Relaxed structures: Ba3Sr3Ca8

One point defect at a time was put into Ba3Sr3Ca8: Sr-on-Ca antisite (next to 4 Ba, 6 Ca and 2 Sr); Ba-on-Ca antisite (next to 4 Ba, 6 Ca and 2 Sr); Sr vacancy (next to 4 Ba, 6 Ca and 2 Sr). The perfect cell has 28 atoms. Its lattice was held, and the atoms relaxed.

A neutral Sr-on-Ca antisite (next to 4 Ba, 6 Ca and 2 Sr) in Ba3Sr3Ca8 (P-1), 28-atom cell, relaxed in r2SCAN:
28
Lattice="-10.628 2.9237 -0.076 0 11.6946 0 -4.1164 -2.9237 -11.3937" pbc="T T T"
Ba -14.72 0.042 -11.441
Ba -14.722 5.805 -11.442
Ca -10.627 0.002 -10.571
Ca -10.613 5.844 -10.578
Sr -6.675 -0.007 -9.865
Sr -6.656 5.856 -9.85
Ca -12.938 2.929 -8.875
Ca -12.955 8.766 -8.886
Ca -9.07 2.927 -8.352
Ca -9.077 8.768 -8.348
Ba -4.874 2.911 -7.242
Ba -4.833 8.784 -7.213
Ca -11.451 5.848 -6.714
Ca -11.425 11.691 -6.733
Sr -7.365 5.856 -5.74
Sr -7.4 11.685 -5.721
Ca -3.327 0.056 -4.8
Ca -3.326 5.795 -4.811
Ba -9.878 2.969 -4.262
Ba -9.898 8.725 -4.254
Ca -5.684 2.924 -3.127
Ca -5.714 8.769 -3.129
Ca -1.797 2.92 -2.582
Sr -1.772 8.777 -2.591
Sr -8.062 5.847 -1.581
Sr -8.066 11.694 -1.571
Ca -4.116 5.816 -0.884
Ca -4.123 11.727 -0.882

A neutral Sr-on-Ca antisite (next to 4 Ba, 6 Ca and 2 Sr) in Ba3Sr3Ca8 (P-1), 28-atom cell, relaxed in PBEsol:
28
Lattice="-10.3726 2.8299 -0.019 0 11.3195 -0.0002 -3.9582 -2.8297 -11.1162" pbc="T T T"
Ba -14.311 0.045 -11.11
Ba -14.314 5.616 -11.114
Ca -10.317 0.001 -10.285
Ca -10.306 5.658 -10.295
Sr -6.459 -0.006 -9.581
Sr -6.438 5.669 -9.576
Ca -12.614 8.486 -8.656
Ca -12.597 2.832 -8.642
Ca -8.811 2.836 -8.075
Ca -8.817 8.485 -8.071
Ba -4.708 2.818 -7.085
Ba -4.68 8.499 -7.057
Ca -11.149 5.662 -6.482
Ca -11.126 11.317 -6.491
Sr -7.155 5.663 -5.575
Sr -7.186 11.316 -5.557
Ca -3.209 0.046 -4.694
Ca -3.205 5.615 -4.702
Ba -9.624 2.876 -4.083
Ba -9.635 8.444 -4.076
Ca -5.527 2.83 -3.068
Ca -5.554 8.489 -3.07
Ca -1.728 2.827 -2.48
Sr -1.703 8.496 -2.486
Sr -7.865 5.656 -1.531
Sr -7.878 11.32 -1.525
Ca -4.018 5.633 -0.832
Ca -4.027 11.349 -0.83

A neutral Ba-on-Ca antisite (next to 4 Ba, 6 Ca and 2 Sr) in Ba3Sr3Ca8 (P-1), 28-atom cell, relaxed in r2SCAN:
28
Lattice="-10.628 2.9237 -0.076 0 11.6946 0 -4.1164 -2.9237 -11.3937" pbc="T T T"
Ba -14.701 0.07 -11.429
Ba -14.712 5.779 -11.43
Ca -10.622 0.006 -10.572
Ca -10.598 5.84 -10.585
Sr -6.68 -0.013 -9.844
Sr -6.658 5.861 -9.816
Ca -12.929 2.932 -8.878
Ca -12.957 8.762 -8.9
Ca -9.069 2.928 -8.35
Ca -9.085 8.767 -8.346
Ba -4.887 2.906 -7.255
Ba -4.824 8.788 -7.211
Ca -11.42 11.688 -6.761
Ca -11.457 5.851 -6.731
Sr -7.363 5.863 -5.739
Sr -7.415 11.677 -5.715
Ca -3.345 0.085 -4.811
Ca -3.337 5.767 -4.83
Ba -9.872 2.994 -4.279
Ba -9.904 8.7 -4.263
Ca -5.695 2.928 -3.137
Ca -5.731 8.765 -3.136
Ca -1.803 2.916 -2.574
Ba -1.75 8.784 -2.567
Sr -8.054 5.849 -1.588
Sr -8.037 11.691 -1.568
Ca -4.127 5.787 -0.869
Ca -4.132 11.755 -0.863

A neutral Ba-on-Ca antisite (next to 4 Ba, 6 Ca and 2 Sr) in Ba3Sr3Ca8 (P-1), 28-atom cell, relaxed in PBEsol:
28
Lattice="-10.3726 2.8299 -0.019 0 11.3195 -0.0002 -3.9582 -2.8297 -11.1162" pbc="T T T"
Ba -14.3 0.066 -11.101
Ba -14.303 5.597 -11.108
Ca -10.313 0.004 -10.284
Ca -10.298 5.655 -10.299
Sr -6.464 -0.009 -9.566
Sr -6.434 5.671 -9.561
Ca -12.614 8.486 -8.664
Ca -12.593 2.833 -8.641
Ca -8.81 2.839 -8.074
Ca -8.82 8.481 -8.069
Ba -4.714 2.817 -7.095
Ba -4.675 8.5 -7.052
Ca -11.154 5.663 -6.495
Ca -11.12 11.314 -6.505
Sr -7.154 5.664 -5.577
Sr -7.196 11.313 -5.555
Ca -3.223 0.067 -4.7
Ca -3.212 5.595 -4.714
Ba -9.624 2.898 -4.095
Ba -9.638 8.42 -4.083
Ca -5.535 2.833 -3.075
Ca -5.568 8.486 -3.074
Ca -1.734 2.825 -2.473
Ba -1.683 8.502 -2.473
Sr -7.859 5.654 -1.534
Sr -7.863 11.322 -1.526
Ca -4.024 5.616 -0.822
Ca -4.035 11.365 -0.818

A neutral Sr vacancy (next to 4 Ba, 6 Ca and 2 Sr) in Ba3Sr3Ca8 (P-1), 28-atom cell, relaxed in r2SCAN:
27
Lattice="-10.628 2.9237 -0.076 0 11.6946 0 -4.1164 -2.9237 -11.3937" pbc="T T T"
Ca -10.717 0.042 -10.604
Ca -10.659 5.802 -10.579
Sr -6.788 0.019 -10.034
Sr -6.69 5.839 -9.789
Ca -13.024 2.954 -8.945
Ca -13.17 8.734 -8.801
Ca -9.277 8.767 -8.489
Ca -9.182 2.92 -8.423
Ba -5.086 2.619 -7.071
Ba -5.193 9.103 -7.121
Ca -11.696 11.711 -6.795
Ca -11.451 5.826 -6.654
Sr -7.372 5.847 -5.735
Ca -3.294 5.869 -4.816
Ca -3.048 -0.017 -4.674
Ba -9.658 9.076 -4.399
Ba -9.551 2.592 -4.349
Ca -5.468 2.927 -2.981
Ca -5.563 8.775 -3.047
Ca -1.574 2.96 -2.669
Ca -1.721 8.74 -2.525
Sr -8.055 5.856 -1.68
Sr -7.956 11.676 -1.436
Ca -4.085 5.893 -0.891
Ca -4.028 11.653 -0.866
Ba 0 0 0
Ba 0 5.847 0

A neutral Sr vacancy (next to 4 Ba, 6 Ca and 2 Sr) in Ba3Sr3Ca8 (P-1), 28-atom cell, relaxed in PBEsol:
27
Lattice="-10.3726 2.8299 -0.019 0 11.3195 -0.0002 -3.9582 -2.8297 -11.1162" pbc="T T T"
Ca -10.397 0.045 -10.329
Ca -10.337 5.614 -10.287
Sr -6.555 0.026 -9.759
Sr -6.464 5.645 -9.511
Ca -12.675 2.862 -8.7
Ca -12.802 8.451 -8.564
Ca -8.988 8.502 -8.205
Ca -8.907 2.808 -8.141
Ba -5.022 8.812 -6.955
Ba -4.922 2.537 -6.906
Ca -11.375 11.339 -6.567
Ca -11.142 5.634 -6.421
Sr -7.165 5.66 -5.568
Ca -3.188 5.686 -4.714
Ca -2.955 -0.019 -4.568
Ba -9.309 2.508 -4.181
Ba -9.408 8.783 -4.229
Ca -5.424 8.512 -2.994
Ca -5.343 2.817 -2.931
Ca -1.529 2.869 -2.571
Ca -1.656 8.458 -2.435
Sr -7.867 5.675 -1.625
Sr -7.775 11.294 -1.376
Ca -3.993 5.706 -0.848
Ca -3.934 11.275 -0.807
Ba 0 0 0
Ba 0 5.66 0
